Relaxed structures: BiGaO3

In BiGaO3 at 3 GPa, every Bi atom was replaced by Y or La. Each began in the structure of BiGaO3, and the atoms and the lattice relaxed at 3 GPa within its symmetry.

BiGaO3 (P63/mmc), at 3 GPa, relaxed in PBEsol (VASP):
{"group": "P6_3/mmc", "cell": {"a": 3.56, "c": 12.026}, "sites": [["Bi", "2a", 0, 0, 0], ["Ga", "2d", "1/3", "2/3", 0.75], ["O", "2b", 0, 0, 0.25], ["O", "4f", "1/3", "2/3", 0.594]]}

LaGaO3 (P63/mmc), at 3 GPa, relaxed in PBEsol (VASP):
{"group": "P6_3/mmc", "cell": {"a": 3.754, "c": 11.216}, "sites": [["Ga", "2d", "1/3", "2/3", 0.75], ["La", "2a", 0, 0, 0], ["O", "2b", 0, 0, 0.25], ["O", "4f", "1/3", "2/3", 0.5874]]}
